Relaxed structures: NbAs2

A uniaxial stress strained NbAs2 along [100]. Positive strain is tensile. The atoms and the rest of the lattice relaxed, so that the only stress is the imposed one.

NbAs2 (C2/m), -0.5% uniaxial strain along [100], relaxed in PBEsol (VASP):
{"group": "C2/m", "cell": {"a": 9.287, "b": 3.368, "c": 7.77, "beta": 119.26}, "sites": [["As", "4i", 0.095, 0.5, 0.892], ["As", "4i", 0.1416, 0, 0.5286], ["Nb", "4i", 0.1566, 0, 0.1954]]}

NbAs2 (C2/m), +0.5% uniaxial strain along [100], relaxed in PBEsol (VASP):
{"group": "C2/m", "cell": {"a": 9.381, "b": 3.361, "c": 7.775, "beta": 119.55}, "sites": [["As", "4i", 0.0945, 0.5, 0.8912], ["As", "4i", 0.1411, 0, 0.5282], ["Nb", "4i", 0.1568, 0, 0.1955]]}

NbAs2 (C2/m), +1% uniaxial strain along [100], relaxed in PBEsol (VASP):
{"group": "C2/m", "cell": {"a": 9.427, "b": 3.358, "c": 7.777, "beta": 119.7}, "sites": [["As", "4i", 0.0942, 0.5, 0.8909], ["As", "4i", 0.1409, 0, 0.528], ["Nb", "4i", 0.1569, 0, 0.1956]]}

NbAs2 (C2/m), +1% uniaxial strain along [100], other dimensions held, relaxed in PBEsol (VASP):
{"group": "C2/m", "cell": {"a": 9.427, "b": 3.365, "c": 7.791, "beta": 119.65}, "sites": [["As", "4i", 0.0943, 0.5, 0.8914], ["As", "4i", 0.141, 0, 0.5281], ["Nb", "4i", 0.1569, 0, 0.1956]]}
